Relaxed structures: HfCuSiAs

Shear strain was applied to HfCuSiAs between [001] and [100]. The strain is the decrease of the right angle between them, in hundredths of a radian. Only the atoms relaxed in the strained cells.

HfCuSiAs (P4/nmm), relaxed in r2SCAN (VASP):
{"group": "P4/nmm", "origin": 2, "cell": {"a": 3.619, "c": 9.672}, "sites": [["As", "2c", 0.25, 0.25, 0.1795], ["Cu", "2a", 0.25, 0.75, 0], ["Hf", "2c", 0.25, 0.25, 0.7185], ["Si", "2b", 0.25, 0.75, 0.5]]}

HfCuSiAs (P4/nmm), +0.75% shear strain between [001] and [100], relaxed in r2SCAN (VASP):
{"group": "P2_1/m", "cell": {"a": 3.619, "b": 3.619, "c": 9.672, "beta": 90.43}, "sites": [["As", "2e", 0.248, 0.75, 0.1795], ["Cu", "2e", 0.2516, 0.25, 0], ["Hf", "2e", 0.2521, 0.75, 0.7185], ["Si", "2e", 0.2504, 0.25, 0.5]]}

HfCuSiAs (P4/nmm), +0.75% shear strain between [001] and [100], relaxed in PBEsol (VASP):
{"group": "P2_1/m", "cell": {"a": 3.616, "b": 3.616, "c": 9.478, "beta": 90.43}, "sites": [["As", "2e", 0.2482, 0.75, 0.1814], ["Cu", "2e", 0.2513, 0.25, 0], ["Hf", "2e", 0.2519, 0.75, 0.7218], ["Si", "2e", 0.2504, 0.25, 0.5]]}

HfCuSiAs (P4/nmm), +1.5% shear strain between [001] and [100], relaxed in r2SCAN (VASP):
{"group": "P2_1/m", "cell": {"a": 3.619, "b": 3.619, "c": 9.672, "beta": 90.86}, "sites": [["As", "2e", 0.2461, 0.75, 0.1795], ["Cu", "2e", 0.253, 0.25, 0.0001], ["Hf", "2e", 0.2542, 0.75, 0.7185], ["Si", "2e", 0.2508, 0.25, 0.5]]}

HfCuSiAs (P4/nmm), +1.5% shear strain between [001] and [100], relaxed in PBEsol (VASP):
{"group": "P2_1/m", "cell": {"a": 3.616, "b": 3.616, "c": 9.479, "beta": 90.86}, "sites": [["As", "2e", 0.2465, 0.75, 0.1814], ["Cu", "2e", 0.2525, 0.25, 0], ["Hf", "2e", 0.2536, 0.75, 0.7218], ["Si", "2e", 0.2508, 0.25, 0.5]]}

HfCuSiAs (P4/nmm), +2.25% shear strain between [001] and [100], relaxed in r2SCAN (VASP):
{"group": "P2_1/m", "cell": {"a": 3.619, "b": 3.619, "c": 9.673, "beta": 91.29}, "sites": [["As", "2e", 0.2441, 0.75, 0.1796], ["Cu", "2e", 0.2544, 0.25, 0.0004], ["Hf", "2e", 0.2563, 0.75, 0.7185], ["Si", "2e", 0.2512, 0.25, 0.5]]}

HfCuSiAs (P4/nmm), +2.25% shear strain between [001] and [100], relaxed in PBEsol (VASP):
{"group": "P2_1/m", "cell": {"a": 3.616, "b": 3.616, "c": 9.479, "beta": 91.29}, "sites": [["As", "2e", 0.2447, 0.75, 0.1814], ["Cu", "2e", 0.2537, 0.25, 0.0001], ["Hf", "2e", 0.2554, 0.75, 0.7218], ["Si", "2e", 0.2512, 0.25, 0.5]]}
